Relaxed structures: ScCuO2

In ScCuO2, one Cu atom in 7 was replaced by Hf or Ta. All runs used one cell of 28 atoms, in which the atoms and the lattice relaxed.

Hf substituting for Cu in ScCuO2 (R-3m), 1 in 7, spin-polarized, relaxed in r2SCAN:
{"group": "R-3", "cell": {"a": 8.514, "c": 17.297}, "sites": [["Cu", "18f", 0.0479, 0.5872, 0.3325], ["Hf", "3a", 0, 0, 0], ["O", "6c", 0, 0, 0.1156], ["O", "18f", 0.0492, 0.8044, 0.7723], ["O", "18f", 0.0543, 0.8141, 0.5594], ["Sc", "3b", 0, 0, 0.5], ["Sc", "18f", 0.0479, 0.8062, 0.1751]]}

Hf substituting for Cu in ScCuO2 (R-3m), 1 in 7, spin-polarized, relaxed in PBEsol:
{"group": "R-3", "cell": {"a": 8.482, "c": 17.167}, "sites": [["Cu", "18f", 0.0446, 0.5851, 0.3325], ["Hf", "3a", 0, 0, 0], ["O", "6c", 0, 0, 0.116], ["O", "18f", 0.0491, 0.8039, 0.7723], ["O", "18f", 0.055, 0.8148, 0.5595], ["Sc", "3b", 0, 0, 0.5], ["Sc", "18f", 0.0479, 0.8059, 0.1756]]}

Hf substituting for Cu in ScCuO2 (R-3m), 1 in 7, spin-polarized, relaxed in r2SCAN+rVV10:
{"group": "R-3", "cell": {"a": 8.481, "c": 17.272}, "sites": [["Cu", "18f", 0.0487, 0.5875, 0.3325], ["Hf", "3a", 0, 0, 0], ["O", "6c", 0, 0, 0.1157], ["O", "18f", 0.0491, 0.8041, 0.7722], ["O", "18f", 0.0548, 0.8145, 0.5595], ["Sc", "3b", 0, 0, 0.5], ["Sc", "18f", 0.048, 0.8063, 0.1753]]}

Ta substituting for Cu in ScCuO2 (R-3m), 1 in 7, spin-polarized, relaxed in r2SCAN:
{"group": "R-3", "cell": {"a": 8.524, "c": 17.198}, "sites": [["Cu", "18f", 0.0385, 0.5804, 0.333], ["O", "6c", 0, 0, 0.1125], ["O", "18f", 0.0481, 0.8059, 0.773], ["O", "18f", 0.0539, 0.8141, 0.5595], ["Sc", "3b", 0, 0, 0.5], ["Sc", "18f", 0.0477, 0.8044, 0.1746], ["Ta", "3a", 0, 0, 0]]}

Ta substituting for Cu in ScCuO2 (R-3m), 1 in 7, spin-polarized, relaxed in PBEsol:
{"group": "R-3", "cell": {"a": 8.503, "c": 17.035}, "sites": [["Cu", "18f", 0.0311, 0.4555, 0.333], ["O", "6c", 0, 0, 0.113], ["O", "18f", 0.0476, 0.242, 0.773], ["O", "18f", 0.0543, 0.2394, 0.5597], ["Sc", "3b", 0, 0, 0.5], ["Sc", "18f", 0.0475, 0.2438, 0.1748], ["Ta", "3a", 0, 0, 0]]}

Ta substituting for Cu in ScCuO2 (R-3m), 1 in 7, spin-polarized, relaxed in r2SCAN+rVV10:
{"group": "R-3", "cell": {"a": 8.493, "c": 17.173}, "sites": [["Cu", "18f", 0.0393, 0.5809, 0.3329], ["O", "6c", 0, 0, 0.1126], ["O", "18f", 0.048, 0.8056, 0.7729], ["O", "18f", 0.0543, 0.8145, 0.5596], ["Sc", "3b", 0, 0, 0.5], ["Sc", "18f", 0.0477, 0.8045, 0.1748], ["Ta", "3a", 0, 0, 0]]}
